BaSr3Se3Te (Pmmm)

This crystal was built from Ba4Se3Te (Pmmm) by replacing 75% of the Ba by Sr in an ordered pattern.

r2SCAN: meta-GGA DFT (VASP), gave the structure
HSE06: hybrid DFT (VASP), at the r2SCAN geometry
PBEsol: plane-wave DFT (Quantum ESPRESSO), relaxed for itself

Computing times, on virtual CPUs of a shared Intel Xeon server
Method | k-points | One run
r2SCAN (VASP) | 5×4×3 | not given
PBEsol (Quantum ESPRESSO) | 5×4×3 | 3 min on 2 CPUs
GLLB-SC (GPAW) | 5×4×3 | not given
HSE06 (VASP) | 3×2×2 | not given
One run is the wall time to compute the 8-atom cell from scratch, at fixed geometry with those k-points, plus any analysis of its bands, orbitals and charges, which differs between methods.

Spin-orbit coupling is left out of the properties listed below, though the crystal holds Te.

The crystal is orthorhombic, Pmmm (No. 47), with a = 4.574 Å, b = 6.507 Å, c = 9.164 Å. Its sites are Se 1g (0, 1/2, 1/2), 2s (1/2, 0, 0.243); Te 1e (0, 1/2, 0); Sr 1a (0, 0, 0), 2t (1/2, 1/2, 0.260); Ba 1c (0, 0, 1/2). Ba has 6 Se at 3.25 to 3.28 Å; Sr has 4 Se at 3.17 to 3.26 and 2 Te at 3.25 to 3.30 Å.

Property | r2SCAN | HSE06 | PBEsol
Band gap (eV) | 2.29 | 2.71 | 1.70
Formation energy (eV/atom) | −2.273 | n/a | −1.965
Volume per atom (Å³) | 34.10 | n/a | 32.71
Bulk modulus (GPa) | 40 | n/a | 41
Harmonic-mean hole mass (m_e) | 0.48 | n/a | n/a
Shear modulus (GPa) | 26 | n/a | 25

In r2SCAN the gap is nearly direct; the valence edge is mainly Se p and Te p; the conduction edge is mainly Sr d and Ba d. GLLB-SC in the program GPAW disagrees on the band gap, giving 3.84 eV.

At 0 K, the machine-learned potential MACE-MPA-0 finds no imaginary vibration in a supercell of 32 atoms. Its r2SCAN energy of mixing from Ba4Se3Te and Sr4Se3Te in the Pmmm structure is +6 meV/atom.